Trigonal YGaH6 from first principles

This crystal was built from YRhH6 (R-3m) by replacing Rh by Ga.

Structure relaxed by r2SCAN in our DFT code. Also run on that structure: RPA@r2SCAN (VASP). Relaxed separately: PBEsol (GPAW) and the machine-learned potential PET-MAD-S 1.6.

Computing times, on virtual CPUs of a shared AMD EPYC server
Method | k-points | One run
r2SCAN (our DFT code) | 11×11×11 | 33 s on 1 CPU
r2SCAN (VASP) | 11×11×11 | not given
PBEsol (GPAW) | 11×11×11 | not given
rSCAN (VASP) | 11×11×11 | not given
HSE12s (VASP) | 6×6×6 | not given
HSE06 (our DFT code) | 10×10×10 | 28 s on 6 CPUs
RPA@r2SCAN (VASP) | n/a | not given
PET-MAD-S 1.6 | n/a | under 1 s on 1 CPU
One run is the wall time to compute the 8-atom cell from scratch, at fixed geometry with those k-points, plus any analysis of its bands, orbitals and charges, which differs between methods. The RPA's time for a cell covers about twenty starts of its program, on the primitive cell and several k-meshes, which count as one run.

The RPA's numerical error is about 5 meV per atom in a crystal with a clear gap and 15 in one without, or at times three times that, so it doesn't resolve smaller differences. The density of states is a broadened average over interpolated bands, and can be 20% or more from the value at the Fermi level itself.

data_YGaH6
_symmetry_space_group_name_H-M 'R-3m'
_symmetry_Int_Tables_number 166
_cell_length_a 4.29
_cell_length_b 4.29
_cell_length_c 12.866
_cell_angle_alpha 90
_cell_angle_beta 90
_cell_angle_gamma 120
loop_
_atom_site_label
_atom_site_fract_x
_atom_site_fract_y
_atom_site_fract_z
H1 0.5121 0.0243 0.0828
Y1 0 0 0
Ga1 0 0 0.5

Property | Method and value
Formation energy (eV/atom) | r2SCAN gives −0.048, PBEsol gives −0.046, RPA@r2SCAN gives 0.022, PET-MAD-S 1.6 gives −0.021
Volume per atom (Å³) | r2SCAN gives 8.54, PBEsol gives 8.27, PET-MAD-S 1.6 gives 8.19
Bulk modulus (GPa) | PET-MAD-S 1.6 gives 52
Density of states at E_F (states/eV per atom) | r2SCAN gives 0.07, PBEsol gives 0.12

It has no band gap in r2SCAN, and the states at the Fermi level are mainly H s and Y d. It has none in HSE06 either. GAM in the program VASP disagrees on the formation energy, giving 0.220 eV/atom.

At 0 K, PET-MAD-S 1.6 finds it unstable, with imaginary vibration at the zone centre (down to 69i cm⁻¹).